Magnetic moments of Pb2NiWO6 (Fm-3m)

The starting structure is Materials Project mp-1206631.

Method
VASP relaxed the atoms and the lattice in PBE+U, with PBE PAW potentials (O, Ni_pv, W_sv, Pb_d), a 520 eV cutoff, Gaussian smearing of 0.05 eV, U = 6.2 eV on Ni d, U = 6.2 eV on W d and 5×5×5 k-points along the computed cell's own vectors. r2SCAN was run once at that geometry, with no U, from the same starting spins. The spins are collinear and spin–orbit coupling is left out, so no moment has an orbital part. An atom's moment is the part within a sphere round it, so the atoms' moments needn't add up to the cell's. In a test, such moments on V to Ni lay typically 0.2 to 0.4 μB from measured ordered moments. In a test, a search of spin orders like the one below ended with antiparallel spins for three in four known antiferromagnets, and with parallel ones for seven in eight ferromagnets.

Computing times, on virtual CPUs of a shared Intel Xeon server
Method | k-points | Work | Runs | Total CPU time
PBE+U (VASP) | 5×5×5 | 1 cell of 20 atoms, relaxed | 7 | 1.9 h
r2SCAN (VASP) | 5×5×5 | 1 cell of 20 atoms, fixed geometry | 1 | 66 min
A total includes any relaxation, mostly from another method's geometry, and further runs for band edges, spin states, other properties or references, whose cells and meshes can differ.

A machine-learned potential finds that the relaxed structure, once disturbed, distorts and gains about 11 meV per atom or more. The PBE+U formation energy is against the pure elements, each relaxed by the same method but with no U on Ni or W. It includes the fitted corrections of Wang et al. (2021) that the Materials Project uses: −0.687 eV for each O, −2.541 eV for each Ni and −4.438 eV for each W. In a test on known compounds, such values lay typically 0.05 eV per atom from measured enthalpies, and over 0.18 in one case of ten. It doesn't show whether the crystal is stable against other compounds.

Structure
The crystal is cubic (Fm-3m). Its 20-atom cell in JSON:
{"lattice_angstrom": [[-4.0279, 0.0, -4.0279], [4.0279, -4.0279, 0.0], [-4.0279, -4.0279, 8.0558]], "species": ["O", "O", "O", "O", "O", "O", "O", "O", "O", "O", "O", "O", "Ni", "Ni", "W", "W", "Pb", "Pb", "Pb", "Pb"], "fractional": [[0.742, 0.371, 0.629], [0.258, 0.129, 0.871], [0.258, 0.371, 0.629], [0.742, 0.129, 0.871], [0.742, 0.6131, 0.871], [0.258, 0.8869, 0.629], [0.742, 0.871, 0.129], [0.258, 0.629, 0.371], [0.258, 0.871, 0.129], [0.742, 0.629, 0.371], [0.742, 0.1131, 0.371], [0.258, 0.3869, 0.129], [0.0, 0.0, 0.0], [0.0, 0.5, 0.5], [0.5, 0.25, 0.75], [0.5, 0.75, 0.25], [0.75, 0.875, 0.625], [0.25, 0.625, 0.875], [0.75, 0.375, 0.125], [0.25, 0.125, 0.375]]}

Spin moments in μB, in the same order of atoms:
PBE+U: −0.02 0.02 −0.02 0.02 0.02 −0.02 0.02 −0.02 0.02 −0.02 −0.02 0.02 1.81 −1.81 0.00 0.00 0.00 0.00 0.00 0.00
r2SCAN: −0.03 0.03 −0.03 0.03 0.03 −0.03 0.03 −0.03 0.03 −0.03 −0.03 0.03 1.70 −1.70 0.00 0.00 0.00 0.00 0.00 0.00

Results
Property | Method and value
Net spin moment of the 20-atom cell | PBE+U gives 0.00 μB, r2SCAN gives 0.00 μB
Formation energy | PBE+U gives −1.752 eV/atom
Volume | PBE+U gives 13.07 Å³ per atom

In PBE+U the state given has antiparallel spins that cancel, and a gap at the computed k-points. Its spins started with sizes of 3 μB on Ni. The cell was doubled to hold this order. The crystal was first relaxed from a start with parallel spins, and two other patterns of signs were then tried at that geometry. The lower lay 7 meV per atom of Ni below the first state, so it was relaxed in its turn and is the one given. The first had parallel spins, with a net moment of 4.00 μB for this cell. So small a difference leaves the true order open. The relaxation kept the symmetry of the atoms and their starting spins. Any distortions of under 0.02 Å were then averaged out.